Computed properties of Ba2CoAl (R3m)

Ba2CoAl was derived from Ba2PtAl (R3m) by replacing Pt by Ir, then replacing Ir by Co.

How was it computed?
Structure relaxed by PBEsol in our DFT code. Relaxed separately: the hybrid HSE06 (our DFT code), the machine-learned potential PET-OMat-S and r2SCAN (our DFT code).

Computing times, on virtual CPUs of a shared AMD EPYC server
Method | k-points | One run
PBEsol (our DFT code) | 10×10×10 | 76 s on 1 CPU
r2SCAN (our DFT code) | 10×10×10 | 68 s on 1 CPU
HSE06 (our DFT code) | 8×8×8 | 64 s on 6 CPUs
PET-OMat-S | n/a | under 1 s on 1 CPU
PBEsol+DMFT (w2dynamics) | 10×10×10 | not given
One run is the wall time to compute the 4-atom cell from scratch, at fixed geometry with those k-points, plus any analysis of its bands, orbitals and charges, which differs between methods. DMFT's k-points and times are for primitive cells, which can have fewer atoms, and one run covers its bands and all the iterations of its loop.

The properties listed below are for a state with no moment on Co. HSE06 tends to make a metal's bands too wide and its moments too large, so a GGA is often nearer to measurement. The density of states is a broadened average over interpolated bands, and can be 20% or more from the value at the Fermi level itself.

Where are the atoms?
The crystal is trigonal (R3m). Its primitive cell in extended XYZ format, in Å:
4
Lattice="2.1206 3.673 0 4.2413 0 0 0 2.4487 -8.6177" pbc="T T T"
Al 4.241 2.449 -2.199
Ba 4.241 2.449 -8.601
Ba 2.121 3.673 -4.414
Co 2.121 1.224 -2.186

What is known of its stability?
At 0 K, PBEsol finds no imaginary vibration at the zone centre, though HSE06 finds almost no stiffness against one strain.

What does the calculation predict?
Property | Method and value
Formation energy (eV/atom) | PBEsol gives 0.018, HSE06 gives 0.233, PET-OMat-S gives 0.009, r2SCAN gives 0.105
Volume per atom (Å³) | PBEsol gives 33.56, HSE06 gives 35.89, PET-OMat-S gives 35.30, r2SCAN gives 36.15
Bulk modulus (GPa) | PBEsol gives 17, r2SCAN gives 16
Density of states at E_F (states/eV per atom) | PBEsol gives 1.10, HSE06 gives 0.88, r2SCAN gives 1.15
Shear modulus (GPa) | PBEsol gives 4, r2SCAN gives 4
Debye temperature from elasticity (K) | PBEsol gives 93, r2SCAN gives 95
Highest phonon at Γ (cm⁻¹) | PBEsol gives 289, HSE06 gives 255, PET-OMat-S gives 263, r2SCAN gives 275

It has no band gap in PBEsol. It has none in HSE06 either. In GPAW, PBEsol gives a Debye temperature from elasticity of 104 K. Dynamical mean-field theory (PBEsol+DMFT in w2dynamics; U = 7.3 eV and J = 0.88 eV on Co d) describes the paramagnet at 600 K. Such results depend on U and J. The paramagnet is a Fermi liquid. It has a mass enhancement of 1.2 and no large unscreened d moment.